Relaxed structures: Ta4NiAl

In Ta4NiAl, one Al atom in 4 was replaced by Ga, Ge or Sn. All runs used one cell of 24 atoms, in which the atoms and the lattice relaxed.

Ta4NiAl (P4/mcc), relaxed in r2SCAN:
{"group": "P4/mcc", "cell": {"a": 6.293, "c": 4.953}, "sites": [["Al", "2c", 0.5, 0.5, 0.25], ["Ni", "2a", 0, 0, 0.25], ["Ta", "8m", 0.1446, 0.3319, 0]]}

Ta4NiAl (P4/mcc), relaxed in PBEsol:
{"group": "P4/mcc", "cell": {"a": 6.263, "c": 4.929}, "sites": [["Al", "2c", 0.5, 0.5, 0.25], ["Ni", "2a", 0, 0, 0.25], ["Ta", "8m", 0.1441, 0.332, 0]]}

Ta4NiAl (P4/mcc), relaxed in HSE06:
{"group": "P4/mcc", "cell": {"a": 6.291, "c": 4.955}, "sites": [["Al", "2c", 0.5, 0.5, 0.25], ["Ni", "2a", 0, 0, 0.25], ["Ta", "8m", 0.1437, 0.3315, 0]]}

Ga substituting for Al in Ta4NiAl (P4/mcc), 1 in 4, relaxed in r2SCAN:
{"group": "I422", "cell": {"a": 8.891, "c": 9.894}, "sites": [["Al", "2b", 0, 0, 0.5], ["Al", "4e", 0, 0, 0.2493], ["Ga", "2a", 0, 0, 0], ["Ni", "4c", 0, 0.5, 0], ["Ni", "4d", 0, 0.5, 0.25], ["Ta", "16k", 0.0936, 0.2614, 0.3747], ["Ta", "16k", 0.0936, 0.261, 0.8755]]}

Ga substituting for Al in Ta4NiAl (P4/mcc), 1 in 4, relaxed in PBEsol:
{"group": "I422", "cell": {"a": 8.849, "c": 9.841}, "sites": [["Al", "2b", 0, 0, 0.5], ["Al", "4e", 0, 0, 0.2493], ["Ga", "2a", 0, 0, 0], ["Ni", "4c", 0, 0.5, 0], ["Ni", "4d", 0, 0.5, 0.25], ["Ta", "16k", 0.0939, 0.2616, 0.3747], ["Ta", "16k", 0.0939, 0.2612, 0.8756]]}

Ga substituting for Al in Ta4NiAl (P4/mcc), 1 in 4, relaxed in HSE06:
{"group": "I422", "cell": {"a": 8.89, "c": 9.897}, "sites": [["Al", "2b", 0, 0, 0.5], ["Al", "4e", 0, 0, 0.2495], ["Ga", "2a", 0, 0, 0], ["Ni", "4c", 0, 0.5, 0], ["Ni", "4d", 0, 0.5, 0.25], ["Ta", "16k", 0.0938, 0.2617, 0.8755], ["Ta", "16k", 0.0939, 0.2621, 0.3748]]}

Ge substituting for Al in Ta4NiAl (P4/mcc), 1 in 4, relaxed in r2SCAN:
{"group": "I422", "cell": {"a": 8.888, "c": 9.892}, "sites": [["Al", "2b", 0, 0, 0.5], ["Al", "4e", 0, 0, 0.2511], ["Ge", "2a", 0, 0, 0], ["Ni", "4c", 0, 0.5, 0], ["Ni", "4d", 0, 0.5, 0.25], ["Ta", "16k", 0.0932, 0.2611, 0.8752], ["Ta", "16k", 0.0934, 0.2617, 0.3749]]}

Ge substituting for Al in Ta4NiAl (P4/mcc), 1 in 4, relaxed in PBEsol:
{"group": "I422", "cell": {"a": 8.846, "c": 9.842}, "sites": [["Al", "2b", 0, 0, 0.5], ["Al", "4e", 0, 0, 0.2512], ["Ge", "2a", 0, 0, 0], ["Ni", "4c", 0, 0.5, 0], ["Ni", "4d", 0, 0.5, 0.25], ["Ta", "16k", 0.0935, 0.2611, 0.8752], ["Ta", "16k", 0.0937, 0.2619, 0.3748]]}

Ge substituting for Al in Ta4NiAl (P4/mcc), 1 in 4, relaxed in HSE06:
{"group": "I422", "cell": {"a": 8.885, "c": 9.895}, "sites": [["Al", "2b", 0, 0, 0.5], ["Al", "4e", 0, 0, 0.2513], ["Ge", "2a", 0, 0, 0], ["Ni", "4c", 0, 0.5, 0], ["Ni", "4d", 0, 0.5, 0.25], ["Ta", "16k", 0.0934, 0.2617, 0.8753], ["Ta", "16k", 0.0937, 0.2625, 0.375]]}

Sn substituting for Al in Ta4NiAl (P4/mcc), 1 in 4, relaxed in r2SCAN:
{"group": "I422", "cell": {"a": 8.942, "c": 9.975}, "sites": [["Al", "2b", 0, 0, 0.5], ["Al", "4e", 0, 0, 0.2557], ["Ni", "4c", 0, 0.5, 0], ["Ni", "4d", 0, 0.5, 0.25], ["Sn", "2a", 0, 0, 0], ["Ta", "16k", 0.0938, 0.2621, 0.3751], ["Ta", "16k", 0.0947, 0.2668, 0.8721]]}

Sn substituting for Al in Ta4NiAl (P4/mcc), 1 in 4, relaxed in PBEsol:
{"group": "I422", "cell": {"a": 8.9, "c": 9.924}, "sites": [["Al", "2b", 0, 0, 0.5], ["Al", "4e", 0, 0, 0.2557], ["Ni", "4c", 0, 0.5, 0], ["Ni", "4d", 0, 0.5, 0.25], ["Sn", "2a", 0, 0, 0], ["Ta", "16k", 0.0941, 0.2624, 0.3751], ["Ta", "16k", 0.0951, 0.2668, 0.8721]]}

Sn substituting for Al in Ta4NiAl (P4/mcc), 1 in 4, relaxed in HSE06:
{"group": "I422", "cell": {"a": 8.938, "c": 9.972}, "sites": [["Al", "2b", 0, 0, 0.5], ["Al", "4e", 0, 0, 0.2557], ["Ni", "4c", 0, 0.5, 0], ["Ni", "4d", 0, 0.5, 0.25], ["Sn", "2a", 0, 0, 0], ["Ta", "16k", 0.0942, 0.2627, 0.3751], ["Ta", "16k", 0.0949, 0.2671, 0.8722]]}
